Relaxed structures: ScCoCuSn

In ScCoCuSn, every Co atom was replaced by Ru or Pt. Each began in the structure of ScCoCuSn, and the atoms and the lattice relaxed within its symmetry.

ScCoCuSn (F-43m), relaxed in PBEsol (GPAW):
{"group": "F-43m", "cell": {"a": 6.215}, "sites": [["Co", "4c", 0.25, 0.25, 0.25], ["Cu", "4d", 0.25, 0.25, 0.75], ["Sc", "4a", 0, 0, 0], ["Sn", "4b", 0, 0, 0.5]]}

ScCoCuSn (F-43m), relaxed in LAK (VASP):
{"group": "F-43m", "cell": {"a": 6.351}, "sites": [["Co", "4c", 0.25, 0.25, 0.25], ["Cu", "4d", 0.25, 0.25, 0.75], ["Sc", "4a", 0, 0, 0], ["Sn", "4b", 0, 0, 0.5]]}

ScRuCuSn (F-43m), relaxed in PBEsol (GPAW):
{"group": "F-43m", "cell": {"a": 6.349}, "sites": [["Cu", "4d", 0.25, 0.25, 0.75], ["Ru", "4c", 0.25, 0.25, 0.25], ["Sc", "4a", 0, 0, 0], ["Sn", "4b", 0, 0, 0.5]]}

ScRuCuSn (F-43m), relaxed in LAK (VASP):
{"group": "F-43m", "cell": {"a": 6.484}, "sites": [["Cu", "4d", 0.25, 0.25, 0.75], ["Ru", "4c", 0.25, 0.25, 0.25], ["Sc", "4a", 0, 0, 0], ["Sn", "4b", 0, 0, 0.5]]}

ScPtCuSn (F-43m), relaxed in LAK (VASP):
{"group": "F-43m", "cell": {"a": 6.556}, "sites": [["Cu", "4d", 0.25, 0.25, 0.75], ["Pt", "4c", 0.25, 0.25, 0.25], ["Sc", "4a", 0, 0, 0], ["Sn", "4b", 0, 0, 0.5]]}

ScRuCuSn (F-43m), held on the lattice of ScCoCuSn, relaxed in r2SCAN (VASP):
{"group": "F-43m", "cell": {"a": 6.26}, "sites": [["Cu", "4d", 0.25, 0.25, 0.75], ["Ru", "4c", 0.25, 0.25, 0.25], ["Sc", "4a", 0, 0, 0], ["Sn", "4b", 0, 0, 0.5]]}

ScRuCuSn (F-43m), held on the lattice of ScCoCuSn, relaxed in PBEsol (GPAW):
{"group": "F-43m", "cell": {"a": 6.215}, "sites": [["Cu", "4d", 0.25, 0.25, 0.75], ["Ru", "4c", 0.25, 0.25, 0.25], ["Sc", "4a", 0, 0, 0], ["Sn", "4b", 0, 0, 0.5]]}

ScRuCuSn (F-43m), held on the lattice of ScCoCuSn, relaxed in LAK (VASP):
{"group": "F-43m", "cell": {"a": 6.351}, "sites": [["Cu", "4d", 0.25, 0.25, 0.75], ["Ru", "4c", 0.25, 0.25, 0.25], ["Sc", "4a", 0, 0, 0], ["Sn", "4b", 0, 0, 0.5]]}
